Relaxed structures: HfTiN

Films of HfTiN with (100) faces were cut to different thicknesses. Each has the bulk's composition, and bare surfaces. Indices refer to the conventional cell of the ordered crystal (Pmn21). On the tetragonal axes of the simpler crystal in which Ti and Hf aren't told apart, (100) is of the type {001}. The in-plane lattice was held at the bulk's, and all atoms relaxed.

The (100) surface of HfTiN (Pmn21), 4.7 Å film, relaxed in PBEsol (Quantum ESPRESSO):
9
Lattice="5.1489 0 0 0 5.0692 0 0 0 16.1184" pbc="T T F"
N 1.401 2.573 6.535
Hf 4.933 3.83 6.569
Ti 2.78 1.244 6.711
Hf 0.304 1.376 8.059
Ti 2.237 3.658 8.059
N 3.787 5.019 8.059
Ti 2.78 1.244 9.408
Hf 4.933 3.83 9.549
N 1.401 2.573 9.583

The (100) surface of HfTiN (Pmn21), 6.2 Å film, relaxed in PBEsol (Quantum ESPRESSO):
12
Lattice="5.1489 0 0 0 5.0692 0 0 0 17.6776" pbc="T T F"
Hf 4.998 3.834 6.55
N 1.502 2.636 6.569
Ti 2.764 1.224 6.688
N 3.796 5.019 7.927
Hf 0.316 1.381 8.05
Ti 2.251 3.648 8.18
Ti 2.898 1.114 9.498
Hf 4.833 3.915 9.627
N 1.353 2.484 9.75
Ti 2.385 3.758 10.99
N 3.647 0.102 11.108
Hf 0.15 1.299 11.128

The (100) surface of HfTiN (Pmn21), 7.8 Å film, relaxed in PBEsol (Quantum ESPRESSO):
15
Lattice="5.1489 0 0 0 5.0692 0 0 0 19.2368" pbc="T T F"
Hf 4.954 3.845 6.536
N 1.46 2.629 6.567
Ti 2.77 1.228 6.707
Hf 0.306 1.379 8.036
N 3.767 5.031 7.96
Ti 2.227 3.657 8.136
Ti 2.877 1.111 9.618
N 1.348 2.518 9.618
Hf 4.81 3.921 9.618
Ti 2.227 3.657 11.101
Hf 0.306 1.379 11.201
N 3.767 5.031 11.277
Ti 2.77 1.228 12.53
N 1.46 2.629 12.67
Hf 4.954 3.845 12.7
